Relaxed structures: Nb4CrFeB4

In Nb4CrFeB4, every Fe atom was replaced by Cu, Mo or Os. Each began in the structure of Nb4CrFeB4, and the atoms and the lattice relaxed within its symmetry.

Nb4CrCuB4 (P4/m), relaxed in LDA (our DFT code):
{"group": "P4/m", "cell": {"a": 5.821, "c": 3.252}, "sites": [["B", "4k", 0.1005, 0.3845, 0.5], ["Cr", "1b", 0, 0, 0.5], ["Cu", "1d", 0.5, 0.5, 0.5], ["Nb", "4j", 0.1816, 0.6801, 0]]}

Nb4CrMoB4 (P4/m), relaxed in LDA (our DFT code):
{"group": "P4/m", "cell": {"a": 5.948, "c": 3.221}, "sites": [["B", "4k", 0.1078, 0.3896, 0.5], ["Cr", "1b", 0, 0, 0.5], ["Mo", "1d", 0.5, 0.5, 0.5], ["Nb", "4j", 0.1769, 0.6843, 0]]}

Nb4CrOsB4 (P4/m), relaxed in LDA (our DFT code):
{"group": "P4/m", "cell": {"a": 5.874, "c": 3.259}, "sites": [["B", "4k", 0.1121, 0.3882, 0.5], ["Cr", "1b", 0, 0, 0.5], ["Nb", "4j", 0.1725, 0.6832, 0], ["Os", "1d", 0.5, 0.5, 0.5]]}

Nb4CrMoB4 (P4/m), held on the lattice of Nb4CrFeB4, relaxed in PBEsol (VASP):
{"group": "P4/m", "cell": {"a": 5.864, "c": 3.24}, "sites": [["B", "4k", 0.1084, 0.3881, 0.5], ["Cr", "1b", 0, 0, 0.5], ["Mo", "1d", 0.5, 0.5, 0.5], ["Nb", "4j", 0.1766, 0.6839, 0]]}

Nb4CrMoB4 (P4/m), held on the lattice of Nb4CrFeB4, relaxed in LDA (our DFT code):
{"group": "P4/m", "cell": {"a": 5.817, "c": 3.227}, "sites": [["B", "4k", 0.1076, 0.3884, 0.5], ["Cr", "1b", 0, 0, 0.5], ["Mo", "1d", 0.5, 0.5, 0.5], ["Nb", "4j", 0.1769, 0.6844, 0]]}
